SnSi2GeO8 (P2)

SnSi2GeO8 was modelled from SnGe3O8 (P2; itself made from GeO2 by substitution) by replacing 66.7% of the Ge by Si in an ordered pattern.

Method
Structure relaxed by PBEsol in the program VASP. Also run on that structure: MS2 (VASP).

Computing times, on virtual CPUs of a shared server
Method | k-points | One run
PBEsol (VASP) | 5×4×5 | 2.1 min on 1 CPU
MS2 (VASP) | 5×4×5 | 3.3 min on 2 CPUs
One run is the wall time to compute the 12-atom cell from scratch, at fixed geometry with those k-points, plus any analysis of its bands, orbitals and charges, which differs between methods.

Properties
Band gap (eV): PBEsol gives 2.84, MS2 gives 3.27
Formation energy (eV/atom): PBEsol gives −2.194
Volume per atom (Å³): PBEsol gives 9.11
Mean static permittivity: PBEsol gives 14.4
Bulk modulus (GPa): PBEsol gives 253
Harmonic-mean electron mass (m_e): PBEsol gives 0.292
Harmonic-mean hole mass (m_e): PBEsol gives 1.79
Long-wavelength refractive index: PBEsol gives 2.02
Shear modulus (GPa): PBEsol gives 131

In PBEsol the gap is indirect; the valence edge is mainly O p. The force field rigid-ion Morse disagrees on the volume per atom, giving 9.78 Å³.

Stability
At 0 K, PBEsol finds no imaginary vibration at the zone centre. Its PBEsol energy of mixing from SnGe3O8 and SnSi3O8 in the P2 structure is +12 meV/atom.

Structure
{"space_group": "P2 (No. 3)", "abc_angstrom": [4.333, 5.28, 4.78], "angles": [90, 91.57, 90], "sites": [["O", "2e", 0.2463, 0.1127, 0.1649], ["O", "2e", 0.2743, 0.3731, 0.687], ["O", "2e", 0.1968, 0.8927, 0.6944], ["O", "2e", 0.2564, 0.6106, 0.1395], ["Si", "1a", 0, 0.8487, 0], ["Si", "1c", 0.5, 0.337, 0], ["Ge", "1b", 0, 0.1625, 0.5], ["Sn", "1d", 0.5, 0.6737, 0.5]]}

Si has 6 O at 1.73 to 1.92 Å; Sn has 6 O at 2.00 to 2.08 Å; Ge has 6 O at 1.84 to 1.97 Å.